Computed properties of Ba2HgSnH8 (P4mm)

This crystal was derived from Ba2PbSnF8 (P4mm; itself made from BaSnF4 by substitution) by replacing F by H, then replacing Pb by Hg.

How was it computed?
We optimised the atoms and lattice with plane-wave PBE+D3(BJ) in Quantum ESPRESSO, keeping the symmetry.

Computing times, on virtual CPUs of a shared server
Method | k-points | One run
PBE+D3(BJ) (Quantum ESPRESSO) | 8×8×3 | 2.3 min on 2 CPUs
r2SCAN+rVV10 (VASP) | 8×8×3 | not given
One run is the wall time to compute the 12-atom cell from scratch, at fixed geometry with those k-points, plus any analysis of its bands, orbitals and charges, which differs between methods.

A machine-learned potential finds that this structure, once disturbed, distorts and gains at least 32 meV per atom. The density of states is a broadened average over interpolated bands, and can be 20% or more from the value at the Fermi level itself.

Where are the atoms?
data_Ba2HgSnH8
_symmetry_space_group_name_H-M 'P4mm'
_symmetry_Int_Tables_number 99
_cell_length_a 4.086
_cell_length_b 4.086
_cell_length_c 10.129
_cell_angle_alpha 90
_cell_angle_beta 90
_cell_angle_gamma 90
loop_
_atom_site_label
_atom_site_fract_x
_atom_site_fract_y
_atom_site_fract_z
H1 0 0.5 0.8475
H2 0 0.5 0.1264
H3 0 0.5 0.4994
H4 0 0 0.3351
H5 0.5 0.5 0.6966
Sn1 0.5 0.5 0.8904
Ba1 0 0 0.6466
Ba2 0.5 0.5 0.3449
Hg1 0 0 0.1397

What does the calculation predict?
Formation energy (eV/atom): PBE+D3(BJ) gives −0.137
Volume per atom (Å³): PBE+D3(BJ) gives 14.09
Density of states within 0.4 eV of E_F (states/eV per atom): PBE+D3(BJ) gives 0.10

It has no band gap in PBE+D3(BJ).